Crystal record: Mg4Zn3 (P63/m)

The starting structure is a calculated one from the Open Quantum Materials Database.

We optimised the atoms and lattice with plane-wave r2SCAN in our DFT code, keeping the symmetry. For comparison we relaxed it with PBEsol (our DFT code) and the machine-learned potential MACE-MPA-0.

Computing times, on virtual CPUs of a shared AMD EPYC server
Method | k-points | One run
r2SCAN (our DFT code) | 5×5×7 | 47 s on 1 CPU
r2SCAN (GPAW) | 5×5×7 | not given
PBEsol (our DFT code) | 5×5×7 | 30 s on 1 CPU
r2SCAN+D3(BJ)-ATM (our DFT code) | 5×5×7 | 30 s on 1 CPU
HSE06 (our DFT code) | 5×5×7 | 69 s on 8 CPUs
MACE-MPA-0 | n/a | under 1 s on 1 CPU
One run is the wall time to compute the 14-atom cell from scratch, at fixed geometry with those k-points, plus any analysis of its bands, orbitals and charges, which differs between methods.

The density of states is a broadened average over interpolated bands, and can be 20% or more from the value at the Fermi level itself.

data_Mg4Zn3
_symmetry_space_group_name_H-M 'P63/m'
_symmetry_Int_Tables_number 176
_cell_length_a 7.962
_cell_length_b 7.962
_cell_length_c 4.618
_cell_angle_alpha 90
_cell_angle_beta 90
_cell_angle_gamma 120
loop_
_atom_site_label
_atom_site_fract_x
_atom_site_fract_y
_atom_site_fract_z
Mg1 0.3333 0.6667 0.25
Mg2 0.017 0.2411 0.25
Zn1 0.6101 0.0864 0.25

Formation energy (eV/atom): r2SCAN gives −0.036, PBEsol gives −0.030, MACE-MPA-0 gives −0.045
Volume per atom (Å³): r2SCAN gives 18.11, PBEsol gives 17.99, MACE-MPA-0 gives 18.67
Bulk modulus (GPa): PBEsol gives 50, MACE-MPA-0 gives 42
Density of states within 0.4 eV of E_F (states/eV per atom): r2SCAN gives 0.29, PBEsol gives 0.32
Highest phonon at Γ (cm⁻¹): PBEsol gives 303, MACE-MPA-0 gives 262

It has no band gap in r2SCAN. It has none in HSE06 either.

At 0 K, PBEsol finds no imaginary vibration at the zone centre.